Relaxed structures: MgNi2P

In MgNi2P, every Ni atom was replaced by Li or Au. Each began in the structure of MgNi2P, and the atoms and the lattice relaxed within its symmetry.

MgAu2P (Pnma), held on the lattice of MgNi2P, relaxed in PBEsol:
{"group": "Pnma", "cell": {"a": 6.382, "b": 6.279, "c": 4.97}, "sites": [["Au", "8d", 0.2356, 0.5001, 0.5002], ["Mg", "4c", 0, 0.75, 0.2308], ["P", "4c", 0.0002, 0.25, 0.2512]]}
